Computed properties of Fe2Pt6CuAg (Cm)

This crystal was built from FePd3Cu (C2/m) by replacing 50% of the Cu by Ag in an ordered pattern, then replacing Pd by Pt.

Method
Structure relaxed by r2SCAN in the program VASP. Also run on that structure: PBEsol+SOC (VASP). Relaxed separately: PBEsol (VASP) and the machine-learned potential PET-OMat-S.

Computing times, on virtual CPUs of a shared Intel Xeon server
Method | k-points | One run
r2SCAN (VASP) | 11×11×4 | not given
PBEsol (VASP) | 11×11×4 | not given
PBEsol+SOC (VASP) | 11×11×4 | not given
v2-sregTM (VASP) | 11×11×4 | not given
rSCAN (VASP) | 11×11×4 | not given
PET-OMat-S | n/a | under 1 s on 1 CPU
PBEsol+DMFT (w2dynamics) | 12×12×4 | 20 min on 16 CPUs
One run is the wall time to compute the 10-atom cell from scratch, at fixed geometry with those k-points, plus any analysis of its bands, orbitals and charges, which differs between methods. DMFT's k-points and times are for primitive cells, which can have fewer atoms, and one run covers its bands and all the iterations of its loop.

r2SCAN tends to overstate a metal's moments. The density of states is a broadened average over interpolated bands, and can be 20% or more from the value at the Fermi level itself. The spins were started parallel, and another order may lie lower.

Properties
Property | r2SCAN | PBEsol | PBEsol+SOC | PET-OMat-S
Formation energy (eV/atom) | −0.173 | −0.088 | n/a | −0.113
Spin moment per atom (μB) | 0.82 | 0.77 | 0.76 | n/a
Volume per atom (Å³) | 14.71 | 14.27 | n/a | 14.89
Bulk modulus (GPa) | n/a | n/a | n/a | 182
Density of states at E_F (states/eV per atom) | 0.55 | 0.75 | 0.74 | n/a

It has no band gap in r2SCAN, and the states at the Fermi level are mainly Pt d and Fe d. Dynamical mean-field theory (PBEsol+DMFT in w2dynamics; U = 6.6 eV and J = 0.82 eV on Fe d) describes the paramagnet at 600 K. Such results depend on U and J. The paramagnet is a bad metal, in which d electrons of Fe scatter too strongly to form quasiparticles, so it has no mass enhancement. It has unscreened d moments of up to 2.8 μB.

Stability
At 0 K, PET-OMat-S finds no imaginary vibration in a supercell of 80 atoms.

Structure
The crystal is monoclinic, Cm (No. 8), with a = 12.080 Å, b = 2.753 Å, c = 9.015 Å, β = 101.0°. Its sites are Fe 2a (0.8602, 0, 0.546), 2a (0.1370, 0, 0.447); Ag 2a (0.9513, 0, 0.858); Cu 2a (0.0512, 0, 0.147); Pt 2a (0.7386, 0, 0.272), 2a (0.2535, 0, 0.722), 2a (0.6569, 0, 0.950), 2a (0.3492, 0, 0.063), 2a (0.5499, 0, 0.646), 2a (0.4521, 0, 0.349).